Computed properties of Yb2Ni4AsP3 (Amm2)

Yb2Ni4AsP3 was built from YbNi2P2 (I4/mmm) by replacing 25% of the P by As in an ordered pattern.

r2SCAN: meta-GGA DFT, gave the structure
HSE06: hybrid DFT, relaxed for itself
PBEsol: plane-wave DFT, relaxed for itself

Computing times, on virtual CPUs of a shared AMD EPYC server
Method | k-points | One run
r2SCAN | 7×7×6 | 4 min on 2 CPUs
PBEsol | 7×7×6 | 1.8 min on 2 CPUs
HSE06 | 7×7×6 | 2.6 min on 16 CPUs
HISS | 7×7×6 | 3.4 min on 16 CPUs
One run is the wall time to compute the 10-atom cell from scratch, at fixed geometry with those k-points, plus any analysis of its bands, orbitals and charges, which differs between methods.

The properties listed below are for a state with no moment on Ni. The formation energy's elemental references include orthorhombic P. HSE06 tends to make a metal's bands too wide and its moments too large, so a GGA is often nearer to measurement. The density of states is a broadened average over interpolated bands, and can be 20% or more from the value at the Fermi level itself. A review of the runs doubts the density of states from r2SCAN and PBEsol, as the average over energy may be far from the value at the Fermi level itself, and can even change the other way.

data_Yb2Ni4AsP3
_symmetry_space_group_name_H-M 'Amm2'
_symmetry_Int_Tables_number 38
_cell_length_a 5.516
_cell_length_b 5.481
_cell_length_c 9.435
_cell_angle_alpha 90
_cell_angle_beta 90
_cell_angle_gamma 90
loop_
_atom_site_label
_atom_site_fract_x
_atom_site_fract_y
_atom_site_fract_z
As1 0 0 0.6235
P1 0.5 0 0.1211
P2 0.5 0 0.8772
P3 0 0 0.3672
Ni1 0.2618 0.2415 0.2531
Yb1 0 0 0.9982
Yb2 0.5 0 0.5002

Formation energy (eV/atom): r2SCAN gives −0.969, HSE06 gives −0.884, PBEsol gives −0.973
Volume per atom (Å³): r2SCAN gives 14.26, HSE06 gives 14.44, PBEsol gives 13.95
Bulk modulus (GPa): r2SCAN gives 131, PBEsol gives 139
Density of states within 0.4 eV of E_F (states/eV per atom): r2SCAN gives 1.88, HSE06 gives 0.35, PBEsol gives 1.94
Shear modulus (GPa): r2SCAN gives 70, PBEsol gives 71

It has no band gap in r2SCAN, and the states at the Fermi level are mainly Yb f. It has none in HSE06 or HISS either.

At 0 K, PBEsol finds no imaginary vibration at the zone centre. Its r2SCAN energy of mixing from YbNi2P2 and YbNi2As2 in the I4/mmm structure is +5 meV/atom.